Computed properties of LaTl5S4 (C2/m)

The starting structure is a calculated one from the Alexandria database (agm006065768).

How was it computed?
Our DFT code relaxed the cell in r2SCAN, with our DFT code's soft PAW datasets, plane waves to 500 eV, Gaussian smearing of 0.02 eV. That geometry also served for G0W0@PBEsol (VASP). A copy was also relaxed with PBEsol (our DFT code).

Computing times, on virtual CPUs of a shared AMD EPYC server
Method | k-points | One run
r2SCAN (our DFT code) | 6×3×6 | 84 s on 1 CPU
r2SCAN (VASP) | 6×3×6 | not given
PBEsol (our DFT code) | 6×3×6 | 46 s on 1 CPU
r2SCAN+rVV10+SOC (our DFT code) | 6×3×6 | 80 s on 2 CPUs
OFR2 (VASP) | 6×3×6 | not given
HSE06 (our DFT code) | 6×3×6 | 56 s on 6 CPUs
HISS (our DFT code) | 4×2×4 | 63 s on 2 CPUs
G0W0@PBEsol (VASP) | 4×2×4 | not given
One run is the wall time to compute the 10-atom cell from scratch, at fixed geometry with those k-points, plus any analysis of its bands, orbitals and charges, which differs between methods. Semilocal runs correct the energies, forces and stresses of HISS (our DFT code) for a coarse k-mesh, and a single run's time leaves them out.

The G0W0@PBEsol gap is rough, as its basis and k-mesh aren't fully converged. Spin-orbit coupling is left out of the properties listed below, though the crystal holds Tl. The formation energy's elemental references include the S8 molecule.

What does the calculation predict?
Property | r2SCAN | G0W0@PBEsol | PBEsol
Band gap (eV) | 1.08 | 1.25 | 0.48
Formation energy (eV/atom) | −0.966 | n/a | −0.781
Volume per atom (Å³) | 30.92 | n/a | 28.86
Bulk modulus (GPa) | n/a | n/a | 22
Harmonic-mean electron mass (m_e) | n/a | n/a | 0.317
Harmonic-mean hole mass (m_e) | 0.48 | n/a | 0.33

In r2SCAN the gap is indirect; the valence edge is mainly S p and Tl s; the conduction edge is mainly Tl p.

What is known of its stability?
At 0 K, PBEsol finds a vibration that is very soft or unstable.

Where are the atoms?
The crystal is monoclinic (C2/m). Its primitive cell in POSCAR format:
LaTl5S4
1.0
0 4.2344 0
-3.0136 0 7.911
9.2559 -2.1172 -0.0664
S La Tl
4 1 5
Direct
0.1624 0.541 0.3248
0.8376 0.459 0.6752
0.4675 0.2505 0.935
0.5325 0.7495 0.065
0 0.5 0
0 0 0
0.3071 0.195 0.6141
0.6929 0.805 0.3859
0.3436 0.6989 0.6871
0.6564 0.3011 0.3129